Trigonal In6SbP3As2 from first principles

In6SbP3As2 was modelled from In3P2As (P3m1; itself made from InP by substitution) by replacing 25% of the P by Sb in an ordered pattern. Its cell repeats the parent's along one axis only, so it is a superlattice, whose gap and energy can be far from those of a well-mixed alloy.

How was it computed?
The geometry is from PBE (VASP, 450 eV cutoff) under symmetry constraints. Values from the machine-learned potential PET-OMAD-S+D3(BJ) follow a separate relaxation.

Computing times, on virtual CPUs of a shared server
Method | k-points | One run
PBE (VASP) | 7×7×1 | 3.3 min on 1 CPU
PET-OMAD-S+D3(BJ) | n/a | under 1 s on 1 CPU
One run is the wall time to compute the 12-atom cell from scratch, at fixed geometry with those k-points, plus any analysis of its bands, orbitals and charges, which differs between methods.

The formation energy's elemental references include orthorhombic P.

Where are the atoms?
data_In6SbP3As2
_symmetry_space_group_name_H-M 'P3m1'
_symmetry_Int_Tables_number 156
_cell_length_a 4.343
_cell_length_b 4.343
_cell_length_c 21.357
_cell_angle_alpha 90
_cell_angle_beta 90
_cell_angle_gamma 120
loop_
_atom_site_label
_atom_site_fract_x
_atom_site_fract_y
_atom_site_fract_z
Sb1 0.6667 0.3333 0.2087
P1 0.6667 0.3333 0.7065
P2 0.3333 0.6667 0.033
P3 0.3333 0.6667 0.5479
As1 0 0 0.385
As2 0 0 0.8703
In1 0 0 0.9955
In2 0 0 0.5107
In3 0.6667 0.3333 0.3425
In4 0.6667 0.3333 0.8276
In5 0.3333 0.6667 0.1533
In6 0.3333 0.6667 0.6692

What is known of its stability?
At 0 K, PET-OMAD-S+D3(BJ) finds no imaginary vibration in a supercell of 48 atoms.

What does the calculation predict?
Property | Method and value
Formation energy (eV/atom) | PBE gives −0.189, PET-OMAD-S+D3(BJ) gives −0.092
Volume per atom (Å³) | PBE gives 29.08, PET-OMAD-S+D3(BJ) gives 26.88
Bulk modulus (GPa) | PET-OMAD-S+D3(BJ) gives 61

It has no band gap in PBE.